Computed properties of BaIrPtS2O4 (C2)

This crystal was modelled from BaIrPtO6 (P312) by replacing 33.3% of the O by S in an ordered pattern.

The geometry is from r2SCAN (VASP, 520 eV cutoff) under symmetry constraints. Single-point runs followed with OFR2 (VASP). Values from PBEsol (Quantum ESPRESSO) and the machine-learned potential SevenNet-0 follow a separate relaxation.

Computing times, on virtual CPUs of a shared AMD EPYC server
Method | k-points | One run
r2SCAN (VASP) | 7×7×6 | not given
r2SCAN (GPAW) | 7×7×6 | 14 min on 8 CPUs
PBEsol (Quantum ESPRESSO) | 7×7×6 | not given
OFR2 (VASP) | 7×7×6 | not given
HSE06 (VASP) | 4×4×4 | not given
SevenNet-0 | n/a | under 1 s on 1 CPU
One run is the wall time to compute the 9-atom cell from scratch, at fixed geometry with those k-points, plus any analysis of its bands, orbitals and charges, which differs between methods.

r2SCAN tends to overstate a metal's moments. The formation energy's elemental references include the S8 molecule. OFR2 is an orbital-free form of r2SCAN, made for metals, which takes the density's Laplacian in place of the kinetic energy density. The density of states is a broadened average over interpolated bands, and can be 20% or more from the value at the Fermi level itself. The spins were started parallel, and another order may lie lower.

Monoclinic, C2 (No. 5), with a = 5.643 Å, b = 9.563 Å, c = 5.972 Å, β = 97.0°
O 4c (0.202, 0.180, 0.659), 4c (0.142, 0.482, 0.683)
S 4c (0.299, 0.313, 0.262)
Ba 2a (0, 0.066, 0)
Ir 2b (0, 0.328, 1/2)
Pt 2b (0, 0.654, 1/2)

Property | Method and value
Formation energy (eV/atom) | r2SCAN gives −1.042, SevenNet-0 gives −0.910
Spin moment per atom (μB) | r2SCAN gives 0.33, PBEsol gives 0.14, OFR2 gives 0.28
Volume per atom (Å³) | r2SCAN gives 17.77, SevenNet-0 gives 17.94
Bulk modulus (GPa) | SevenNet-0 gives 63
Density of states within 0.4 eV of E_F (states/eV per atom) | r2SCAN gives 0.35, PBEsol gives 0.67, OFR2 gives 0.54

It has no band gap in r2SCAN, and the states at the Fermi level are mainly Ir d and O p.

At 0 K, SevenNet-0 finds no imaginary vibration in a supercell of 72 atoms.